Crystal record: BaSr2TiMoO8 (R3m)

BaSr2TiMoO8 was built from Ba3TiMoO8 (R3m; itself made from Ba3Nb2O8 by substitution) by replacing 66.7% of the Ba by Sr in an ordered pattern.

How was it computed?
The geometry is from PBEsol (GPAW, 800 eV cutoff) under symmetry constraints. Single-point runs followed with the hybrid HSE06 (VASP). Values from the machine-learned potential PET-MAD-S 1.6 follow a separate relaxation.

Computing times, on virtual CPUs of a shared server
Method | k-points | One run
PBEsol (GPAW) | 6×6×6 | 3.2 min on 8 CPUs
mBJ (VASP) | 6×6×6 | not given
HSE06 (VASP) | 3×3×3 | not given
PET-MAD-S 1.6 | n/a | under 1 s on 1 CPU
One run is the wall time to compute the 13-atom cell from scratch, at fixed geometry with those k-points, plus any analysis of its bands, orbitals and charges, which differs between methods.

Where are the atoms?
{"space_group": "R3m (No. 160, hexagonal axes)", "abc_angstrom": [5.821, 5.821, 20.527], "angles": [90, 90, 120], "sites": [["O", "9b", 0.1665, 0.333, 0.0993], ["O", "9b", 0.5017, 0.0034, 0.2315], ["O", "3a", 0, 0, 0.3225], ["O", "3a", 0, 0, 0.6857], ["Ti", "3a", 0, 0, 0.5976], ["Mo", "3a", 0, 0, 0.4068], ["Sr", "3a", 0, 0, 0.9877], ["Sr", "3a", 0, 0, 0.8052], ["Ba", "3a", 0, 0, 0.2021]]}

Ti has 4 O at 1.81 to 1.83 Å; Mo has 4 O at 1.73 to 1.76 Å.

What is known of its stability?
At 0 K, PET-MAD-S 1.6 finds it unstable, with imaginary vibration at the zone centre (down to 41i cm⁻¹).

What does the calculation predict?
Band gap (eV): PBEsol gives 2.91, HSE06 gives 4.31
Formation energy (eV/atom): PBEsol gives −2.807
Volume per atom (Å³): PBEsol gives 15.44, PET-MAD-S 1.6 gives 15.74

In PBEsol the gap is indirect; the valence edge is mainly O p; the conduction edge is mainly Mo d and O p.